Relaxed structures: Au3In3BiSb2

In Au3In3BiSb2, one Au atom in 12 (next to 4 In and 4 Sb) was replaced by Ga, Pt or Hg. All runs used one cell of 36 atoms, in which the atoms and the lattice relaxed.

Au3In3BiSb2 (P3m1), relaxed in r2SCAN:
{"group": "P3m1", "cell": {"a": 4.653, "c": 12.278}, "sites": [["Au", "1a", 0, 0, 0.9906], ["Au", "1b", "1/3", "2/3", 0.3403], ["Au", "1c", "2/3", "1/3", 0.6726], ["Bi", "1a", 0, 0, 0.2315], ["In", "1b", "1/3", "2/3", 0.0774], ["In", "1b", "1/3", "2/3", 0.5824], ["In", "1c", "2/3", "1/3", 0.9153], ["Sb", "1a", 0, 0, 0.759], ["Sb", "1c", "2/3", "1/3", 0.4309]]}

Au3In3BiSb2 (P3m1), relaxed in HISS:
{"group": "P3m1", "cell": {"a": 4.645, "c": 12.168}, "sites": [["Au", "1a", 0, 0, 0.9907], ["Au", "1b", "1/3", "2/3", 0.3396], ["Au", "1c", "2/3", "1/3", 0.6727], ["Bi", "1a", 0, 0, 0.2315], ["In", "1b", "1/3", "2/3", 0.0781], ["In", "1b", "1/3", "2/3", 0.5819], ["In", "1c", "2/3", "1/3", 0.9156], ["Sb", "1a", 0, 0, 0.7587], ["Sb", "1c", "2/3", "1/3", 0.4312]]}

Au3In3BiSb2 (P3m1), relaxed in HSE06:
{"group": "P3m1", "cell": {"a": 4.665, "c": 12.2}, "sites": [["Au", "1a", 0, 0, 0.9908], ["Au", "1b", "1/3", "2/3", 0.3395], ["Au", "1c", "2/3", "1/3", 0.6727], ["Bi", "1a", 0, 0, 0.2327], ["In", "1b", "1/3", "2/3", 0.0783], ["In", "1b", "1/3", "2/3", 0.5823], ["In", "1c", "2/3", "1/3", 0.9158], ["Sb", "1a", 0, 0, 0.7582], ["Sb", "1c", "2/3", "1/3", 0.4298]]}

Ga substituting for Au (next to 4 In and 4 Sb) in Au3In3BiSb2 (P3m1), 1 in 12, relaxed in r2SCAN:
{"group": "P3m1", "cell": {"a": 9.196, "c": 12.796}, "sites": [["Au", "1b", "1/3", "2/3", 0.4025], ["Au", "1c", "2/3", "1/3", 0.9931], ["Au", "3d", 0.1656, 0.3311, 0.9962], ["Au", "3d", 0.3119, 0.156, 0.2889], ["Au", "3d", 0.5002, 0.0003, 0.692], ["Bi", "1c", "2/3", "1/3", 0.2322], ["Bi", "3d", 0.1957, 0.3914, 0.2367], ["Ga", "1a", 0, 0, 0.6577], ["In", "1a", 0, 0, 0.9174], ["In", "1b", "1/3", "2/3", 0.0597], ["In", "1b", "1/3", "2/3", 0.6198], ["In", "3d", 0.0003, 0.5002, 0.9152], ["In", "3d", 0.3093, 0.1547, 0.5521], ["In", "3d", 0.3309, 0.1654, 0.0728], ["Sb", "1a", 0, 0, 0.3836], ["Sb", "1c", "2/3", "1/3", 0.764], ["Sb", "3d", 0.1583, 0.3166, 0.77], ["Sb", "3d", 0.5025, 0.005, 0.4661]]}

Ga substituting for Au (next to 4 In and 4 Sb) in Au3In3BiSb2 (P3m1), 1 in 12, relaxed in PBEsol:
{"group": "P3m1", "cell": {"a": 9.227, "c": 12.264}, "sites": [["Au", "1b", "1/3", "2/3", 0.3675], ["Au", "1c", "2/3", "1/3", 0.9912], ["Au", "3d", 0.1658, 0.3316, 0.9931], ["Au", "3d", 0.3307, 0.1654, 0.3288], ["Au", "3d", 0.5013, 0.0027, 0.6762], ["Bi", "1c", "2/3", "1/3", 0.2312], ["Bi", "3d", 0.1752, 0.3504, 0.2353], ["Ga", "1a", 0, 0, 0.6596], ["In", "1a", 0, 0, 0.917], ["In", "1b", "1/3", "2/3", 0.0694], ["In", "1b", "1/3", "2/3", 0.5972], ["In", "3d", 0.0005, 0.5002, 0.9158], ["In", "3d", 0.3315, 0.1658, 0.0792], ["In", "3d", 0.3348, 0.1674, 0.5764], ["Sb", "1a", 0, 0, 0.4134], ["Sb", "1c", "2/3", "1/3", 0.7594], ["Sb", "3d", 0.164, 0.328, 0.7605], ["Sb", "3d", 0.503, 0.0061, 0.4327]]}

Ga substituting for Au (next to 4 In and 4 Sb) in Au3In3BiSb2 (P3m1), 1 in 12, relaxed in HISS:
{"group": "P3m1", "cell": {"a": 9.219, "c": 12.442}, "sites": [["Au", "1b", "1/3", "2/3", 0.3941], ["Au", "1c", "2/3", "1/3", 0.9935], ["Au", "3d", 0.1651, 0.3302, 0.9946], ["Au", "3d", 0.324, 0.162, 0.3107], ["Au", "3d", 0.5027, 0.0053, 0.684], ["Bi", "1c", "2/3", "1/3", 0.2313], ["Bi", "3d", 0.1859, 0.3719, 0.2329], ["Ga", "1a", 0, 0, 0.6481], ["In", "1a", 0, 0, 0.9162], ["In", "1b", "1/3", "2/3", 0.0607], ["In", "1b", "1/3", "2/3", 0.6159], ["In", "3d", 0.0002, 0.5001, 0.9161], ["In", "3d", 0.3273, 0.1636, 0.5642], ["In", "3d", 0.33, 0.165, 0.0789], ["Sb", "1a", 0, 0, 0.3938], ["Sb", "1c", "2/3", "1/3", 0.7647], ["Sb", "3d", 0.1598, 0.3197, 0.7652], ["Sb", "3d", 0.5036, 0.0073, 0.4475]]}

Ga substituting for Au (next to 4 In and 4 Sb) in Au3In3BiSb2 (P3m1), 1 in 12, relaxed in HSE06:
{"group": "P3m1", "cell": {"a": 9.277, "c": 12.405}, "sites": [["Au", "1b", "1/3", "2/3", 0.3789], ["Au", "1c", "2/3", "1/3", 0.9917], ["Au", "3d", 0.1654, 0.3307, 0.994], ["Au", "3d", 0.3296, 0.1648, 0.3226], ["Au", "3d", 0.502, 0.004, 0.6798], ["Bi", "1c", "2/3", "1/3", 0.2304], ["Bi", "3d", 0.1789, 0.3578, 0.234], ["Ga", "1a", 0, 0, 0.6524], ["In", "1a", 0, 0, 0.916], ["In", "1b", "1/3", "2/3", 0.0669], ["In", "1b", "1/3", "2/3", 0.605], ["In", "3d", 0.0009, 0.5004, 0.9161], ["In", "3d", 0.3305, 0.1653, 0.0799], ["In", "3d", 0.3339, 0.167, 0.5719], ["Sb", "1a", 0, 0, 0.4037], ["Sb", "1c", "2/3", "1/3", 0.762], ["Sb", "3d", 0.1619, 0.3239, 0.7625], ["Sb", "3d", 0.5035, 0.0069, 0.437]]}

Pt substituting for Au (next to 4 In and 4 Sb) in Au3In3BiSb2 (P3m1), 1 in 12, relaxed in r2SCAN:
{"group": "P3m1", "cell": {"a": 9.277, "c": 12.247}, "sites": [["Au", "1b", "1/3", "2/3", 0.3369], ["Au", "1c", "2/3", "1/3", 0.9917], ["Au", "3d", 0.166, 0.332, 0.9886], ["Au", "3d", 0.3332, 0.1666, 0.3466], ["Au", "3d", 0.5004, 0.0008, 0.6711], ["Bi", "1c", "2/3", "1/3", 0.2332], ["Bi", "3d", 0.1651, 0.3302, 0.2303], ["In", "1a", 0, 0, 0.9075], ["In", "1b", "1/3", "2/3", 0.0767], ["In", "1b", "1/3", "2/3", 0.5821], ["In", "3d", 0.0005, 0.5002, 0.9136], ["In", "3d", 0.3272, 0.1636, 0.5868], ["In", "3d", 0.3325, 0.1663, 0.0771], ["Pt", "1a", 0, 0, 0.6707], ["Sb", "1a", 0, 0, 0.4368], ["Sb", "1c", "2/3", "1/3", 0.7588], ["Sb", "3d", 0.001, 0.5005, 0.4324], ["Sb", "3d", 0.1629, 0.3259, 0.7555]]}

Pt substituting for Au (next to 4 In and 4 Sb) in Au3In3BiSb2 (P3m1), 1 in 12, relaxed in PBEsol:
{"group": "P3m1", "cell": {"a": 9.228, "c": 12.108}, "sites": [["Au", "1b", "1/3", "2/3", 0.3375], ["Au", "1c", "2/3", "1/3", 0.9916], ["Au", "3d", 0.1662, 0.3325, 0.9894], ["Au", "3d", 0.3329, 0.1664, 0.3434], ["Au", "3d", 0.5003, 0.0007, 0.6718], ["Bi", "1c", "2/3", "1/3", 0.2355], ["Bi", "3d", 0.1655, 0.331, 0.2338], ["In", "1a", 0, 0, 0.9093], ["In", "1b", "1/3", "2/3", 0.077], ["In", "1b", "1/3", "2/3", 0.5831], ["In", "3d", 0.0005, 0.5002, 0.914], ["In", "3d", 0.3275, 0.1638, 0.586], ["In", "3d", 0.3325, 0.1662, 0.0768], ["Pt", "1a", 0, 0, 0.6723], ["Sb", "1a", 0, 0, 0.4354], ["Sb", "1c", "2/3", "1/3", 0.7573], ["Sb", "3d", 0.0005, 0.5003, 0.4303], ["Sb", "3d", 0.163, 0.326, 0.7547]]}

Pt substituting for Au (next to 4 In and 4 Sb) in Au3In3BiSb2 (P3m1), 1 in 12, relaxed in HISS:
{"group": "P3m1", "cell": {"a": 9.257, "c": 12.139}, "sites": [["Au", "1b", "1/3", "2/3", 0.3381], ["Au", "1c", "2/3", "1/3", 0.9918], ["Au", "3d", 0.1657, 0.3315, 0.9885], ["Au", "3d", 0.3329, 0.1664, 0.3457], ["Au", "3d", 0.5007, 0.0015, 0.671], ["Bi", "1c", "2/3", "1/3", 0.2329], ["Bi", "3d", 0.1656, 0.3312, 0.2298], ["In", "1a", 0, 0, 0.9069], ["In", "1b", "1/3", "2/3", 0.0768], ["In", "1b", "1/3", "2/3", 0.5818], ["In", "3d", 0.0003, 0.5001, 0.9141], ["In", "3d", 0.3255, 0.1628, 0.5863], ["In", "3d", 0.3323, 0.1661, 0.0781], ["Pt", "1a", 0, 0, 0.6705], ["Sb", "1a", 0, 0, 0.4364], ["Sb", "1c", "2/3", "1/3", 0.7585], ["Sb", "3d", 0.0001, 0.5001, 0.4333], ["Sb", "3d", 0.163, 0.326, 0.7553]]}

Pt substituting for Au (next to 4 In and 4 Sb) in Au3In3BiSb2 (P3m1), 1 in 12, relaxed in HSE06:
{"group": "P3m1", "cell": {"a": 9.296, "c": 12.173}, "sites": [["Au", "1b", "1/3", "2/3", 0.3377], ["Au", "1c", "2/3", "1/3", 0.992], ["Au", "3d", 0.1659, 0.3317, 0.9889], ["Au", "3d", 0.3328, 0.1664, 0.345], ["Au", "3d", 0.5008, 0.0015, 0.6709], ["Bi", "1c", "2/3", "1/3", 0.2342], ["Bi", "3d", 0.1655, 0.331, 0.2314], ["In", "1a", 0, 0, 0.9074], ["In", "1b", "1/3", "2/3", 0.0773], ["In", "1b", "1/3", "2/3", 0.5826], ["In", "3d", 0.0003, 0.5001, 0.9139], ["In", "3d", 0.3257, 0.1628, 0.5866], ["In", "3d", 0.3323, 0.1661, 0.078], ["Pt", "1a", 0, 0, 0.6711], ["Sb", "1a", 0, 0, 0.4356], ["Sb", "1c", "2/3", "1/3", 0.7581], ["Sb", "3d", 0.0002, 0.5001, 0.4316], ["Sb", "3d", 0.163, 0.326, 0.755]]}

Hg substituting for Au (next to 4 In and 4 Sb) in Au3In3BiSb2 (P3m1), 1 in 12, relaxed in r2SCAN:
{"group": "P3m1", "cell": {"a": 9.263, "c": 12.563}, "sites": [["Au", "1b", "1/3", "2/3", 0.3932], ["Au", "1c", "2/3", "1/3", 0.9967], ["Au", "3d", 0.1652, 0.3303, 0.9942], ["Au", "3d", 0.3232, 0.1616, 0.3094], ["Au", "3d", 0.5018, 0.0035, 0.686], ["Bi", "1c", "2/3", "1/3", 0.2329], ["Bi", "3d", 0.1866, 0.3732, 0.2334], ["Hg", "1a", 0, 0, 0.6396], ["In", "1a", 0, 0, 0.9139], ["In", "1b", "1/3", "2/3", 0.0623], ["In", "1b", "1/3", "2/3", 0.6133], ["In", "3d", 0.3279, 0.164, 0.0795], ["In", "3d", 0.344, 0.172, 0.5682], ["In", "3d", 0.5006, 0.0012, 0.9176], ["Sb", "1a", 0, 0, 0.3927], ["Sb", "1c", "2/3", "1/3", 0.7666], ["Sb", "3d", 0.1622, 0.3245, 0.7659], ["Sb", "3d", 0.5039, 0.0077, 0.4421]]}

Hg substituting for Au (next to 4 In and 4 Sb) in Au3In3BiSb2 (P3m1), 1 in 12, relaxed in PBEsol:
{"group": "P3m1", "cell": {"a": 9.281, "c": 12.197}, "sites": [["Au", "1b", "1/3", "2/3", 0.342], ["Au", "1c", "2/3", "1/3", 0.9912], ["Au", "3d", 0.0005, 0.5002, 0.6743], ["Au", "3d", 0.1673, 0.3346, 0.9927], ["Au", "3d", 0.3333, 0.1666, 0.3352], ["Bi", "1c", "2/3", "1/3", 0.2338], ["Bi", "3d", 0.1682, 0.3365, 0.2342], ["Hg", "1a", 0, 0, 0.6701], ["In", "1a", 0, 0, 0.9239], ["In", "1b", "1/3", "2/3", 0.077], ["In", "1b", "1/3", "2/3", 0.5834], ["In", "3d", 0.3344, 0.1672, 0.0782], ["In", "3d", 0.3433, 0.1716, 0.5781], ["In", "3d", 0.5004, 0.0007, 0.9174], ["Sb", "1a", 0, 0, 0.4205], ["Sb", "1c", "2/3", "1/3", 0.7587], ["Sb", "3d", 0.1704, 0.3409, 0.7615], ["Sb", "3d", 0.5001, 0.0001, 0.4281]]}

Hg substituting for Au (next to 4 In and 4 Sb) in Au3In3BiSb2 (P3m1), 1 in 12, relaxed in HISS:
{"group": "P3m1", "cell": {"a": 9.283, "c": 12.332}, "sites": [["Au", "1b", "1/3", "2/3", 0.3781], ["Au", "1c", "2/3", "1/3", 0.9935], ["Au", "3d", 0.1658, 0.3316, 0.9927], ["Au", "3d", 0.3282, 0.1641, 0.3216], ["Au", "3d", 0.5017, 0.0033, 0.6806], ["Bi", "1c", "2/3", "1/3", 0.2315], ["Bi", "3d", 0.1788, 0.3575, 0.2314], ["Hg", "1a", 0, 0, 0.6555], ["In", "1a", 0, 0, 0.9203], ["In", "1b", "1/3", "2/3", 0.0655], ["In", "1b", "1/3", "2/3", 0.6038], ["In", "3d", 0.3308, 0.1654, 0.0803], ["In", "3d", 0.341, 0.1705, 0.5697], ["In", "3d", 0.5007, 0.0015, 0.9178], ["Sb", "1a", 0, 0, 0.4041], ["Sb", "1c", "2/3", "1/3", 0.7631], ["Sb", "3d", 0.1662, 0.3324, 0.7636], ["Sb", "3d", 0.5024, 0.0049, 0.4371]]}

Hg substituting for Au (next to 4 In and 4 Sb) in Au3In3BiSb2 (P3m1), 1 in 12, relaxed in HSE06:
{"group": "P3m1", "cell": {"a": 9.346, "c": 12.313}, "sites": [["Au", "1b", "1/3", "2/3", 0.3474], ["Au", "1c", "2/3", "1/3", 0.991], ["Au", "3d", 0.0008, 0.5004, 0.6762], ["Au", "3d", 0.1672, 0.3344, 0.9928], ["Au", "3d", 0.3325, 0.1663, 0.3327], ["Bi", "1c", "2/3", "1/3", 0.2321], ["Bi", "3d", 0.1698, 0.3397, 0.2326], ["Hg", "1a", 0, 0, 0.6672], ["In", "1a", 0, 0, 0.9245], ["In", "1b", "1/3", "2/3", 0.0763], ["In", "1b", "1/3", "2/3", 0.5856], ["In", "3d", 0.3341, 0.1671, 0.0792], ["In", "3d", 0.3445, 0.1722, 0.576], ["In", "3d", 0.5003, 0.0006, 0.9172], ["Sb", "1a", 0, 0, 0.4177], ["Sb", "1c", "2/3", "1/3", 0.76], ["Sb", "3d", 0.1693, 0.3387, 0.7629], ["Sb", "3d", 0.5004, 0.0008, 0.4296]]}
